Crystal record: SrNbBiS6 (P312)

This crystal was derived from SrNbSbS6 (P312; itself made from PbSb2O6 by substitution) by replacing Sb by Bi.

Method
VASP relaxed the cell in LDA, with PBE PAW potentials (S, Sr_sv, Nb_sv, Bi_d), a 450 eV cutoff, Gaussian smearing of 0.1 eV.

Computing times, on virtual CPUs of a shared Intel Xeon (Granite Rapids) server
Method | k-points | One run
LDA (VASP) | 6×6×6 | not given
r2SCAN (our DFT code) | 6×6×6 | 51 s on 1 CPU
One run is the wall time to compute the 9-atom cell from scratch, at fixed geometry with those k-points, plus any analysis of its bands, orbitals and charges, which differs between methods.

The cell's proportions changed by 28% as it relaxed. A machine-learned potential finds that this structure, once disturbed, distorts and gains at least 113 meV per atom. The density of states is a broadened average over interpolated bands, and can be 20% or more from the value at the Fermi level itself. The formation energy's elemental references include the S8 molecule.

Structure
The crystal is trigonal (P312). Its primitive cell in extended XYZ format, in Å:
9
Lattice="0 5.9724 3.4482 0 -5.9724 3.4482 5.1106 0 0" pbc="T T T"
S 4.023 3.773 2.683
S 4.023 1.763 5.375
S 4.023 0.436 2.287
S 1.088 0.436 4.609
S 1.088 1.763 1.522
S 1.088 3.773 4.214
Sr 0 -1.991 3.448
Nb 2.555 1.991 3.448
Bi 2.555 0 0

Properties
Property | LDA
Formation energy (eV/atom) | −0.832
Volume per atom (Å³) | 23.39
Density of states at E_F (states/eV per atom) | 0.44

It has no band gap in LDA, and the states at the Fermi level are mainly S p. The machine-learned potential SevenNet-0 has no result, as it relaxes the crystal to another structure.